Computed properties of LaTi2BiO6 (I4mm)

This crystal was modelled from ScTi2BiO6 (Cm; itself made from BiFeO3 by substitution) by replacing Sc by La.

VASP relaxed the cell in r2SCAN, with PBE PAW potentials (O, Ti_sv, La, Bi_d), a 520 eV cutoff, Gaussian smearing of 0.1 eV. A copy was also relaxed with PBEsol (VASP).

Computing times, on virtual CPUs of a shared Intel Xeon server
Method | k-points | One run
r2SCAN (VASP) | 8×8×8 | 8.2 min on 16 CPUs
PBEsol (VASP) | 8×8×8 | 2.7 min on 12 CPUs
v2-sregTM (VASP) | 8×8×8 | 4.8 min on 16 CPUs
One run is the wall time to compute the 10-atom cell from scratch, at fixed geometry with those k-points, plus any analysis of its bands, orbitals and charges, which differs between methods.

A machine-learned potential finds that this structure, once disturbed, distorts and gains at least 40 meV per atom. r2SCAN tends to overstate a metal's moments. r2SCAN often misses the gap of magnetic compounds like this one. The density of states is a broadened average over interpolated bands, and can be 20% or more from the value at the Fermi level itself. The spins were started parallel, and another order may lie lower.

data_LaTi2BiO6
_symmetry_space_group_name_H-M 'I4mm'
_symmetry_Int_Tables_number 107
_cell_length_a 3.843
_cell_length_b 3.843
_cell_length_c 21.322
_cell_angle_alpha 90
_cell_angle_beta 90
_cell_angle_gamma 90
loop_
_atom_site_label
_atom_site_fract_x
_atom_site_fract_y
_atom_site_fract_z
O1 0 0.5 0.436
O2 0 0 0.2573
O3 0 0.5 0.1444
O4 0 0 0.0441
La1 0 0 0.3639
Ti1 0 0 0.9595
Ti2 0 0 0.1761
Bi1 0 0 0.584

Property | r2SCAN | PBEsol
Formation energy (eV/atom) | −2.724 | −2.576
Spin moment per atom (μB) | 0.14 | 0.08
Volume per atom (Å³) | 15.74 | 15.36
Density of states at E_F (states/eV per atom) | 0.34 | 0.40

It has no band gap in r2SCAN, and the states at the Fermi level are mainly Ti d. In Quantum ESPRESSO, PBEsol converged to another spin state. MS-B86bl in the program VASP has no result, as it failed a test of convergence. The hybrid HSE06 in the program VASP has no result, as it failed a test of convergence.

At 0 K, the machine-learned potential PET-OMat-S finds it unstable, with imaginary vibration at the zone centre (down to 50i cm⁻¹).